Relaxed structures: Rh3Ni4

In Rh3Ni4, every Rh atom was replaced by Co, Ir, Pt or Au. Each began in the structure of Rh3Ni4, and the atoms and the lattice relaxed within its symmetry.

Rh3Ni4 (C2/m), relaxed in PBEsol (VASP):
{"group": "C2/m", "cell": {"a": 7.955, "b": 3.631, "c": 5.787, "beta": 99.46}, "sites": [["Ni", "4i", 0.1444, 0, 0.4289], ["Ni", "4i", 0.2154, 0.5, 0.1471], ["Rh", "2a", 0, 0, 0], ["Rh", "4i", 0.0737, 0.5, 0.7122]]}

Co3Ni4 (C2/m), spin-polarized, relaxed in PBEsol (VASP):
{"group": "C2/m", "cell": {"a": 7.781, "b": 3.458, "c": 5.44, "beta": 97.47}, "sites": [["Co", "2a", 0, 0, 0], ["Co", "4i", 0.0695, 0.5, 0.7126], ["Ni", "4i", 0.1422, 0, 0.4255], ["Ni", "4i", 0.2143, 0.5, 0.1404]]}

Ir3Ni4 (C2/m), relaxed in PBEsol (VASP):
{"group": "C2/m", "cell": {"a": 8.002, "b": 3.654, "c": 5.839, "beta": 99.41}, "sites": [["Ir", "2a", 0, 0, 0], ["Ir", "4i", 0.072, 0.5, 0.7109], ["Ni", "4i", 0.1444, 0, 0.4259], ["Ni", "4i", 0.2172, 0.5, 0.1469]]}

Pt3Ni4 (C2/m), spin-polarized, relaxed in r2SCAN (VASP):
{"group": "C2/m", "cell": {"a": 8.13, "b": 3.764, "c": 5.941, "beta": 99.56}, "sites": [["Ni", "4i", 0.1434, 0, 0.4346], ["Ni", "4i", 0.213, 0.5, 0.1503], ["Pt", "2a", 0, 0, 0], ["Pt", "4i", 0.0797, 0.5, 0.7133]]}

Pt3Ni4 (C2/m), spin-polarized, relaxed in PBEsol (VASP):
{"group": "C2/m", "cell": {"a": 8.106, "b": 3.72, "c": 5.887, "beta": 99.24}, "sites": [["Ni", "4i", 0.1434, 0, 0.4329], ["Ni", "4i", 0.2131, 0.5, 0.1497], ["Pt", "2a", 0, 0, 0], ["Pt", "4i", 0.0788, 0.5, 0.7131]]}

Au3Ni4 (C2/m), spin-polarized, relaxed in PBEsol (VASP):
{"group": "C2/m", "cell": {"a": 8.151, "b": 3.836, "c": 6.042, "beta": 100.9}, "sites": [["Au", "2a", 0, 0, 0], ["Au", "4i", 0.0825, 0.5, 0.7152], ["Ni", "4i", 0.1451, 0, 0.4384], ["Ni", "4i", 0.211, 0.5, 0.1566]]}

Au3Ni4 (C2/m), held on the lattice of Rh3Ni4, spin-polarized, relaxed in r2SCAN (VASP):
{"group": "C2/m", "cell": {"a": 7.967, "b": 3.657, "c": 5.829, "beta": 99.73}, "sites": [["Au", "2a", 0, 0, 0], ["Au", "4i", 0.0842, 0.5, 0.7134], ["Ni", "4i", 0.1434, 0, 0.436], ["Ni", "4i", 0.21, 0.5, 0.1562]]}

Au3Ni4 (C2/m), held on the lattice of Rh3Ni4, spin-polarized, relaxed in PBEsol (VASP):
{"group": "C2/m", "cell": {"a": 7.955, "b": 3.631, "c": 5.787, "beta": 99.46}, "sites": [["Au", "2a", 0, 0, 0], ["Au", "4i", 0.0829, 0.5, 0.7129], ["Ni", "4i", 0.1444, 0, 0.435], ["Ni", "4i", 0.2106, 0.5, 0.1545]]}
